Relaxed structures: In2Ga5P6As

One point defect at a time was put into In2Ga5P6As: P vacancy (site 1 of 6); Ga vacancy (site 1 of 5); Li interstitial. The perfect cell has 42 atoms. Its lattice was held, and the atoms relaxed.

A neutral P vacancy (site 1 of 6) in In2Ga5P6As (P1), 42-atom cell, relaxed in r2SCAN:
41
Lattice="3.6653 -0.0011 -9.0047 -8.6723 -5.9347 0.0125 -8.6718 5.9341 0.0141" pbc="T T T"
P -0.42 -2.15 -8.021
P -0.42 2.148 -8.02
In -10.452 -1.528 -7.707
In -1.834 -0.001 -7.719
In -10.452 1.525 -7.706
P -5.869 -2 -6.81
P 2.761 -0.001 -6.785
P -5.868 1.998 -6.809
Ga -7.156 -0.001 -6.676
Ga -7.231 -3.951 -6.554
Ga -7.23 3.949 -6.553
P -11.6 -1.949 -5.421
P -2.928 -0.001 -5.416
P -11.6 1.947 -5.421
Ga -4.193 -1.984 -5.102
Ga -4.192 1.982 -5.101
Ga -12.887 -0.001 -5.021
As -8.032 -0.001 -4.36
As -8.042 -3.958 -4.241
As -8.042 3.956 -4.24
In -9.639 -1.963 -3.823
In -0.974 0 -3.796
In -9.638 1.961 -3.822
P -4.996 -1.995 -2.836
P -4.996 1.993 -2.836
P -13.631 -0.001 -2.714
Ga -6.305 -0.001 -2.584
Ga -6.317 -3.97 -2.515
Ga -6.317 3.968 -2.514
P -10.525 -1.997 -1.428
P -1.941 0 -1.442
P -10.524 1.996 -1.428
Ga -3.229 -1.996 -1.213
Ga -3.229 1.996 -1.213
Ga -11.771 0 -1.144
P -7.383 0 -0.451
P -7.376 -3.993 -0.401
P -7.375 3.993 -0.4
Ga -8.625 -2.001 -0.001
Ga -0.042 0 -0.026
Ga -8.624 2 0

A neutral P vacancy (site 1 of 6) in In2Ga5P6As (P1), 42-atom cell, relaxed in PBEsol:
41
Lattice="3.6483 -0.0004 -8.9808 -8.636 -5.9176 0.0113 -8.6356 5.917 0.012" pbc="T T T"
P -0.425 -2.139 -8.001
P -0.424 2.138 -8.001
In -10.391 -1.527 -7.686
In -1.834 -0.001 -7.705
In -10.39 1.526 -7.686
P -5.857 -1.989 -6.798
P -5.857 1.988 -6.798
P -14.52 -0.001 -6.734
Ga -7.18 0 -6.732
Ga -7.202 -3.941 -6.542
Ga -7.202 3.94 -6.541
P -11.553 -1.945 -5.417
P -2.917 0 -5.407
P -11.553 1.943 -5.417
Ga -4.184 -1.974 -5.094
Ga -4.184 1.973 -5.094
Ga -12.831 -0.001 -4.999
As -8.002 0 -4.381
As -8.013 -3.94 -4.229
As -8.013 3.939 -4.228
In -9.608 -1.946 -3.807
In -0.972 0 -3.786
In -9.608 1.945 -3.807
P -4.974 -1.99 -2.832
P -4.974 1.989 -2.832
P -13.558 -0.001 -2.692
Ga -6.281 0 -2.594
Ga -6.285 -3.964 -2.508
Ga -6.284 3.963 -2.508
P -10.479 -1.991 -1.417
P -1.926 0 -1.434
P -10.479 1.991 -1.417
Ga -3.213 -1.988 -1.212
Ga -3.213 1.988 -1.212
Ga -11.728 0 -1.075
P -7.353 0 -0.462
P -7.331 -3.986 -0.394
P -7.33 3.986 -0.394
Ga -8.58 -2 0.002
Ga -0.033 0 -0.016
Ga -8.58 1.999 0.003

A neutral P vacancy (site 1 of 6) in In2Ga5P6As (P1), 42-atom cell, relaxed in r2SCAN+rVV10:
41
Lattice="3.6506 0.0019 -8.9781 -8.6361 -5.9176 0.015 -8.6371 5.9191 0.0121" pbc="T T T"
P -0.42 -2.143 -7.995
P -0.421 2.147 -7.995
In -10.403 -1.518 -7.677
In -1.83 0.002 -7.701
In -10.404 1.524 -7.678
P -5.85 -1.987 -6.792
P -5.851 1.991 -6.793
P -14.521 0.003 -6.731
Ga -7.162 0.002 -6.719
Ga -7.198 -3.937 -6.533
Ga -7.199 3.941 -6.535
P -11.556 -1.943 -5.403
P -2.917 0.002 -5.402
P -11.556 1.948 -5.404
Ga -4.181 -1.972 -5.088
Ga -4.182 1.976 -5.089
Ga -12.833 0.002 -4.993
As -7.999 0.002 -4.378
As -8.007 -3.944 -4.225
As -8.007 3.947 -4.227
In -9.597 -1.949 -3.809
In -0.969 0.001 -3.783
In -9.597 1.952 -3.809
P -4.976 -1.987 -2.828
P -4.976 1.989 -2.829
P -13.563 0.002 -2.686
Ga -6.286 0.001 -2.591
Ga -6.286 -3.96 -2.504
Ga -6.287 3.963 -2.506
P -10.479 -1.991 -1.42
P -1.932 0.001 -1.433
P -10.479 1.994 -1.421
Ga -3.216 -1.99 -1.209
Ga -3.216 1.991 -1.21
Ga -11.715 0.001 -1.097
P -7.356 0.001 -0.46
P -7.34 -3.984 -0.396
P -7.34 3.985 -0.398
Ga -8.584 -1.998 0.003
Ga -0.039 0 -0.019
Ga -8.584 2 0.002

A neutral Ga vacancy (site 1 of 5) in In2Ga5P6As (P1), 42-atom cell, spin-polarized, relaxed in r2SCAN:
41
Lattice="3.6653 -0.0011 -9.0047 -8.6723 -5.9347 0.0125 -8.6718 5.9341 0.0141" pbc="T T T"
P -0.365 -1.979 -8.045
P -9.014 0.021 -8.036
P -0.341 1.955 -8.049
In -1.95 -0.013 -7.769
In -10.622 1.989 -7.755
In -10.511 -1.98 -7.684
P -5.853 -1.979 -6.877
P -14.536 -0.006 -6.788
P -5.864 1.982 -6.801
Ga -7.155 -3.934 -6.575
Ga -7.156 -0.024 -6.574
Ga -7.19 3.955 -6.554
P -11.567 -1.98 -5.365
P -2.939 -0.012 -5.416
P -11.611 1.988 -5.402
Ga -4.271 -1.979 -5.11
Ga -12.872 -0.003 -5.073
Ga -4.2 1.978 -5.085
As -7.99 -3.953 -4.255
As -7.99 -0.005 -4.254
As -8.007 3.955 -4.251
In -0.967 0.006 -3.83
In -9.639 1.971 -3.816
In -9.615 -1.979 -3.721
P -5.014 -1.979 -2.809
P -13.638 -0.012 -2.8
P -4.966 1.987 -2.813
Ga -6.32 -3.966 -2.458
Ga -6.321 0.008 -2.457
Ga -6.284 3.955 -2.504
P -1.88 -0.005 -1.473
P -10.553 1.983 -1.459
P -10.425 -1.979 -1.337
Ga -3.207 -1.978 -1.252
Ga -11.815 -0.036 -1.229
Ga -3.143 2.013 -1.242
P -7.512 -3.885 -0.431
P -7.512 -0.073 -0.43
P -7.389 3.956 -0.408
Ga -8.645 -5.907 -0.034
Ga -8.645 1.95 -0.033

A neutral Ga vacancy (site 1 of 5) in In2Ga5P6As (P1), 42-atom cell, spin-polarized, relaxed in PBEsol:
41
Lattice="3.6483 -0.0004 -8.9808 -8.636 -5.9176 0.0113 -8.6356 5.917 0.012" pbc="T T T"
P -0.377 -1.973 -8.035
P -8.985 0.024 -8.026
P -0.349 1.947 -8.038
In -1.961 -0.013 -7.764
In -10.597 1.984 -7.753
In -10.469 -1.973 -7.653
P -5.8 -1.973 -6.947
P -14.479 -0.003 -6.777
P -5.843 1.974 -6.789
Ga -7.123 -3.907 -6.574
Ga -7.123 -0.039 -6.574
Ga -7.166 3.944 -6.551
P -2.931 -0.012 -5.41
P -11.566 1.983 -5.398
P -11.52 -1.973 -5.337
Ga -4.268 -1.973 -5.12
Ga -12.827 -0.001 -5.058
Ga -4.191 1.972 -5.07
As -7.949 -3.925 -4.247
As -7.949 -0.021 -4.247
As -7.971 3.944 -4.245
In -0.968 0.014 -3.821
In -9.604 1.958 -3.81
In -9.6 -1.973 -3.665
P -4.997 -1.973 -2.815
P -13.577 -0.008 -2.786
P -4.941 1.98 -2.798
Ga -6.25 3.945 -2.49
Ga -6.296 -3.953 -2.431
Ga -6.295 0.007 -2.431
P -1.871 0 -1.467
P -10.506 1.971 -1.456
Ga -3.194 -1.973 -1.261
P -10.285 -1.973 -1.239
Ga -11.744 -0.063 -1.233
Ga -3.108 2.034 -1.244
P -7.529 -3.812 -0.424
P -7.528 -0.133 -0.423
P -7.356 3.945 -0.4
Ga -8.599 -5.878 -0.037
Ga -8.598 1.933 -0.036

A neutral Ga vacancy (site 1 of 5) in In2Ga5P6As (P1), 42-atom cell, spin-polarized, relaxed in r2SCAN+rVV10:
41
Lattice="3.6506 0.0019 -8.9781 -8.6361 -5.9176 0.015 -8.6371 5.9191 0.0121" pbc="T T T"
P -0.367 -1.971 -8.023
P -8.98 0.028 -8.013
P -0.344 1.949 -8.027
In -1.953 -0.013 -7.751
In -10.469 -1.97 -7.654
In -10.589 1.99 -7.738
P -5.819 -1.971 -6.886
P -14.476 -0.002 -6.768
P -5.839 1.98 -6.783
Ga -7.123 -3.917 -6.56
Ga -7.123 -0.025 -6.561
Ga -7.161 3.948 -6.54
P -2.929 -0.01 -5.4
P -11.566 1.986 -5.387
P -11.52 -1.97 -5.339
Ga -4.259 -1.971 -5.101
Ga -12.822 0.001 -5.053
Ga -4.185 1.975 -5.067
As -7.951 -3.936 -4.244
As -7.951 -0.006 -4.246
As -7.97 3.947 -4.242
In -0.961 0.009 -3.821
In -9.597 1.966 -3.808
In -9.576 -1.971 -3.696
P -4.995 -1.972 -2.803
P -13.58 -0.007 -2.786
P -4.944 1.984 -2.8
Ga -6.256 3.947 -2.494
Ga -6.296 -3.952 -2.442
Ga -6.296 0.01 -2.444
P -1.872 -0.005 -1.468
P -10.508 1.979 -1.455
P -10.351 -1.971 -1.303
Ga -3.194 -1.972 -1.252
Ga -11.76 -0.039 -1.224
Ga -3.123 2.014 -1.237
P -7.503 -3.849 -0.428
P -7.503 -0.094 -0.43
P -7.359 3.947 -0.407
Ga -8.606 -5.886 -0.031
Ga -8.606 1.943 -0.034
